Crystal record: Fe10InSn (C2/m)

Fe10InSn was derived from Fe5Sn (Cmmm) by replacing 50% of the Sn by Pb in an ordered pattern, then replacing Pb by In.

How was it computed?
VASP relaxed the cell in r2SCAN, with PBE PAW potentials (Fe, In_d, Sn_d), a 500 eV cutoff, Gaussian smearing of 0.1 eV. A copy was also relaxed with PBEsol (VASP) and the machine-learned potential SevenNet-l3i5.

Computing times, on virtual CPUs of a shared Intel Xeon server
Method | k-points | One run
r2SCAN (VASP) | 7×6×6 | not given
r2SCAN (GPAW) | 7×6×6 | 14 min on 8 CPUs
PBEsol (VASP) | 7×6×6 | not given
mBEEF (VASP) | 7×6×6 | not given
SevenNet-l3i5 | n/a | 1.1 s on 1 CPU
One run is the wall time to compute the 12-atom cell from scratch, at fixed geometry with those k-points, plus any analysis of its bands, orbitals and charges, which differs between methods.

r2SCAN tends to overstate a metal's moments. The spins were started parallel, and another order may lie lower.

Where are the atoms?
The crystal is monoclinic (C2/m). Its primitive cell in extended XYZ format, in Å:
12
Lattice="2.0967 -4.4692 0 4.1924 -0.0006 4.2333 -4.1924 0.0006 4.2333" pbc="T T T"
Fe 0 0 0
Fe 0 0 4.233
Fe -2.096 -1.587 4.234
Fe 2.096 -1.587 4.232
Fe 0.001 -2.882 4.234
Fe 4.193 -2.882 4.232
Fe 2.097 -2.875 2.117
Fe 2.097 -2.877 6.35
Fe -0.001 -1.594 6.35
Fe 0 -1.592 2.117
In 2.096 0 2.117
Sn -2.096 0 2.117

What does the calculation predict?
Property | Method and value
Formation energy (eV/atom) | r2SCAN gives 0.065, PBEsol gives 0.076, SevenNet-l3i5 gives 0.052
Spin moment per atom (μB) | r2SCAN gives 2.20, PBEsol gives 1.81
Volume per atom (Å³) | r2SCAN gives 13.22, PBEsol gives 12.34, SevenNet-l3i5 gives 13.23
Bulk modulus (GPa) | SevenNet-l3i5 gives 148

It has no band gap in r2SCAN, and the states at the Fermi level are mainly Fe d.

What is known of its stability?
At 0 K, SevenNet-l3i5 finds no imaginary vibration in a supercell of 24 atoms. In r2SCAN it is unstable against its elements.